Crystal record: Ti3ReS7Te (P3m1)

Ti3ReS7Te was derived from Mo3ReS7Te (P3m1; itself made from MoS2 by substitution) by replacing Mo by Ti.

How was it computed?
We optimised the atoms and lattice with plane-wave rVV10 in our DFT code, keeping the symmetry. We then ran r2SCAN+rVV10 (VASP) on the result.

Computing times, on virtual CPUs of a shared Intel Xeon (Granite Rapids) server
Method | k-points | One run
rVV10 (our DFT code) | 10×10×1 | 2.3 min on 2 CPUs
r2SCAN+rVV10 (VASP) | 10×10×1 | not given
One run is the wall time to compute the 12-atom cell from scratch, at fixed geometry with those k-points, plus any analysis of its bands, orbitals and charges, which differs between methods.

A machine-learned potential finds that this structure, once disturbed, distorts and gains at least 7 meV per atom. The formation energy's elemental references include the S8 molecule. The density of states is a broadened average over interpolated bands, and can be 20% or more from the value at the Fermi level itself. The spins were started parallel, and another order may lie lower. The geometry comes from the rVV10 functional, which tends to make lattice constants too large, by up to about 3%.

What does the calculation predict?
Formation energy (eV/atom): rVV10 gives −0.989
Spin moment per atom (μB): rVV10 gives 0.02, r2SCAN+rVV10 gives 0.07
Volume per atom (Å³): rVV10 gives 20.00
Density of states within 0.4 eV of E_F (states/eV per atom): rVV10 gives 0.64, r2SCAN+rVV10 gives 0.55

It has no band gap in rVV10, and the states at the Fermi level are mainly Ti d and Re d.

Where are the atoms?
The crystal is trigonal, P3m1 (No. 156), with a = 3.375 Å, c = 24.326 Å. Its sites are S 1b (1/3, 2/3, 0.6883), 1c (2/3, 1/3, 0.8124), 1b (1/3, 2/3, 0.5642), 1c (2/3, 1/3, 0.9365), 1b (1/3, 2/3, 0.1841), 1b (1/3, 2/3, 0.0603), 1c (2/3, 1/3, 0.4435); Ti 1b (1/3, 2/3, 0.8745), 1c (2/3, 1/3, 0.6270), 1c (2/3, 1/3, 0.1205); Te 1c (2/3, 1/3, 0.3037); Re 1b (1/3, 2/3, 0.3849).